BaCoBi2 (Cmcm)

This crystal was built from BaNiBi2 (Cmcm) by replacing Ni by Co.

Method
We optimised the atoms and lattice with plane-wave PBEsol in GPAW, keeping the symmetry. We then ran r2SCAN (VASP) on the result. For comparison we relaxed it with the machine-learned potential PET-OMat-S.

Computing times, on virtual CPUs of a shared Intel Xeon server
Method | k-points | One run
PBEsol (GPAW) | 8×8×7 | 7.3 min on 8 CPUs
r2SCAN (VASP) | 8×8×7 | not given
PET-OMat-S | n/a | under 1 s on 1 CPU
One run is the wall time to compute the 8-atom cell from scratch, at fixed geometry with those k-points, plus any analysis of its bands, orbitals and charges, which differs between methods.

The density of states is a broadened average over interpolated bands, and can be 20% or more from the value at the Fermi level itself. The spins were started parallel, and another order may lie lower.

Structure
The crystal is orthorhombic (Cmcm). Its primitive cell in fractional coordinates:
a, b, c = 9.536, 9.536, 4.906 Å; α, β, γ = 90°, 90°, 150.41°
Co 0.6916 0.3084 0.75
Co 0.3084 0.6916 0.25
Ba 0.8934 0.1066 0.75
Ba 0.1066 0.8934 0.25
Bi 0.5545 0.4455 0.75
Bi 0.4455 0.5545 0.25
Bi 0.2508 0.7492 0.75
Bi 0.7492 0.2508 0.25

Stability
At 0 K, PET-OMat-S finds no imaginary vibration in a supercell of 16 atoms.

Properties
Formation energy (eV/atom): PBEsol gives −0.362, PET-OMat-S gives −0.293
Spin moment per atom (μB): PBEsol gives 0.09, r2SCAN gives 0.25
Volume per atom (Å³): PBEsol gives 27.54, PET-OMat-S gives 29.41
Bulk modulus (GPa): PET-OMat-S gives 45
Density of states at E_F (states/eV per atom): PBEsol gives 0.67, r2SCAN gives 0.64

It has no band gap in PBEsol, and the states at the Fermi level are mainly Co d.